Computed properties of TiFeNiSi2 (I-4m2)

TiFeNiSi2 was derived from ZrFeNiSi2 (I-4m2) by replacing Zr by Ti.

r2SCAN: meta-GGA DFT (our DFT code), gave the structure
HSE06: hybrid DFT (our DFT code), relaxed for itself
PBEsol: plane-wave DFT (our DFT code), relaxed for itself
RPA@r2SCAN: random-phase approximation (VASP), at the r2SCAN geometry

Computing times, on virtual CPUs of a shared Intel Xeon server
Method | k-points | One run
r2SCAN (our DFT code) | 10×10×10 | 89 s on 1 CPU
PBEsol (our DFT code) | 10×10×10 | 68 s on 1 CPU
r2SCAN+rVV10 (our DFT code) | 10×10×10 | 61 s on 1 CPU
HSE06 (our DFT code) | 8×8×8 | 52 s on 4 CPUs
RPA@r2SCAN (VASP) | n/a | not given
One run is the wall time to compute the 5-atom cell from scratch, at fixed geometry with those k-points, plus any analysis of its bands, orbitals and charges, which differs between methods. The RPA's time for a cell covers about twenty starts of its program, on the primitive cell and several k-meshes, which count as one run.

The properties listed below are for a state with no moment on Fe or Ni. The RPA's numerical error is about 5 meV per atom in a crystal with a clear gap and 15 in one without, or at times three times that, so it doesn't resolve smaller differences. Its formation energies count from magnetic elements whose own energies can be 0.1 to 0.2 eV per atom off. HSE06 tends to make a metal's bands too wide and its moments too large, so a GGA is often nearer to measurement. The density of states is a broadened average over interpolated bands, and can be 20% or more from the value at the Fermi level itself.

Property | r2SCAN | HSE06 | PBEsol | RPA@r2SCAN
Formation energy (eV/atom) | −0.459 | −0.329 | −0.619 | −0.427
Volume per atom (Å³) | 12.75 | 12.59 | 12.64 | n/a
Bulk modulus (GPa) | n/a | 196 | 189 | n/a
Density of states at E_F (states/eV per atom) | 0.58 | 0.39 | 0.66 | n/a
Shear modulus (GPa) | n/a | 98 | 88 | n/a
Debye temperature from elasticity (K) | n/a | 590 | 558 | n/a
Highest phonon at Γ (cm⁻¹) | 556 | 565 | 556 | n/a

It has no band gap in r2SCAN, and the states at the Fermi level are mainly Ti d and Fe d. It has none in HSE06 either.

At 0 K, r2SCAN finds no imaginary vibration at the zone centre.

Tetragonal, I-4m2 (No. 119), with a = 3.637 Å, c = 9.637 Å
Si 4e (0, 0, 0.381)
Fe 2c (0, 1/2, 1/4)
Ni 2d (1/2, 0, 1/4)
Ti 2a (0, 0, 0)